Relaxed structures: InSbF6

In InSbF6, every In atom was replaced by Al, Sc or Tl. Each began in the structure of InSbF6, and the atoms and the lattice relaxed within its symmetry.

InSbF6 (C2/m), relaxed in PBEsol:
{"group": "C2/m", "cell": {"a": 10.155, "b": 6.033, "c": 5.865, "beta": 125.23}, "sites": [["F", "4i", 0.2437, 0, 0.1543], ["F", "8j", 0.0448, 0.2445, 0.2885], ["In", "2a", 0, 0, 0], ["Sb", "2d", 0, 0.5, 0.5]]}

AlSbF6 (C2/m), relaxed in r2SCAN:
{"group": "C2/m", "cell": {"a": 9.303, "b": 5.662, "c": 5.407, "beta": 124.72}, "sites": [["Al", "2a", 0, 0, 0], ["F", "4i", 0.2234, 0, 0.1067], ["F", "8j", 0.0568, 0.2257, 0.2785], ["Sb", "2d", 0, 0.5, 0.5]]}

ScSbF6 (C2/m), unstable to distortion according to a learned potential, relaxed in r2SCAN:
{"group": "C2/m", "cell": {"a": 10.059, "b": 5.964, "c": 5.809, "beta": 125.18}, "sites": [["F", "4i", 0.2388, 0, 0.1556], ["F", "8j", 0.0415, 0.2395, 0.2803], ["Sb", "2d", 0, 0.5, 0.5], ["Sc", "2a", 0, 0, 0]]}

ScSbF6 (C2/m), held on the lattice of InSbF6, relaxed in PBEsol:
{"group": "C2/m", "cell": {"a": 10.156, "b": 6.033, "c": 5.865, "beta": 125.23}, "sites": [["F", "4i", 0.2393, 0, 0.1868], ["F", "8j", 0.025, 0.2384, 0.2647], ["Sb", "2d", 0, 0.5, 0.5], ["Sc", "2a", 0, 0, 0]]}

ScSbF6 (C2/m), held on the lattice of InSbF6, relaxed in r2SCAN:
{"group": "C2/m", "cell": {"a": 10.033, "b": 6.041, "c": 5.791, "beta": 125.09}, "sites": [["F", "4i", 0.2392, 0, 0.158], ["F", "8j", 0.0391, 0.2384, 0.2787], ["Sb", "2d", 0, 0.5, 0.5], ["Sc", "2a", 0, 0, 0]]}
